Relaxed structures: TaTi2C

In TaTi2C, every Ti atom was replaced by Cr, Zr, Nb or W. Each began in the structure of TaTi2C, and the atoms and the lattice relaxed within its symmetry.

TaTi2C (Cmmm), relaxed in PBEsol (VASP):
{"group": "Cmmm", "cell": {"a": 4.42, "b": 8.534, "c": 2.977}, "sites": [["C", "2b", 0, 0.5, 0], ["Ta", "2a", 0, 0, 0], ["Ti", "4j", 0, 0.333, 0.5]]}

TaTi2C (Cmmm), relaxed in vdW-DF3-opt1 (Quantum ESPRESSO):
{"group": "Cmmm", "cell": {"a": 4.435, "b": 8.517, "c": 2.981}, "sites": [["C", "2b", 0, 0.5, 0], ["Ta", "2a", 0, 0, 0], ["Ti", "4j", 0, 0.3316, 0.5]]}

TaCr2C (Cmmm), relaxed in r2SCAN (VASP):
{"group": "Cmmm", "cell": {"a": 4.359, "b": 7.566, "c": 2.861}, "sites": [["C", "2b", 0, 0.5, 0], ["Cr", "4j", 0, 0.3234, 0.5], ["Ta", "2a", 0, 0, 0]]}

TaZr2C (Cmmm), relaxed in r2SCAN (VASP):
{"group": "Cmmm", "cell": {"a": 4.404, "b": 9.934, "c": 3.234}, "sites": [["C", "2b", 0, 0.5, 0], ["Ta", "2a", 0, 0, 0], ["Zr", "4j", 0, 0.3453, 0.5]]}

TaNb2C (Cmmm), unstable to distortion according to a learned potential, relaxed in r2SCAN (VASP):
{"group": "Cmmm", "cell": {"a": 4.654, "b": 8.762, "c": 2.984}, "sites": [["C", "2b", 0, 0.5, 0], ["Nb", "4j", 0, 0.3274, 0.5], ["Ta", "2a", 0, 0, 0]]}

TaW2C (Cmmm), unstable to distortion according to a learned potential, relaxed in vdW-DF3-opt1 (Quantum ESPRESSO):
{"group": "Cmmm", "cell": {"a": 4.557, "b": 8.305, "c": 2.984}, "sites": [["C", "2b", 0, 0.5, 0], ["Ta", "2a", 0, 0, 0], ["W", "4j", 0, 0.3263, 0.5]]}

TaW2C (Cmmm), unstable to distortion according to a learned potential, relaxed in r2SCAN (VASP):
{"group": "Cmmm", "cell": {"a": 4.592, "b": 8.305, "c": 2.987}, "sites": [["C", "2b", 0, 0.5, 0], ["Ta", "2a", 0, 0, 0], ["W", "4j", 0, 0.3265, 0.5]]}

TaZr2C (Cmmm), held on the lattice of TaTi2C, relaxed in PBEsol (VASP):
{"group": "Cmmm", "cell": {"a": 4.42, "b": 8.534, "c": 2.977}, "sites": [["C", "2b", 0, 0.5, 0], ["Ta", "2a", 0, 0, 0], ["Zr", "4j", 0, 0.3203, 0.5]]}

TaZr2C (Cmmm), held on the lattice of TaTi2C, relaxed in r2SCAN (VASP):
{"group": "Cmmm", "cell": {"a": 4.459, "b": 8.614, "c": 2.999}, "sites": [["C", "2b", 0, 0.5, 0], ["Ta", "2a", 0, 0, 0], ["Zr", "4j", 0, 0.321, 0.5]]}
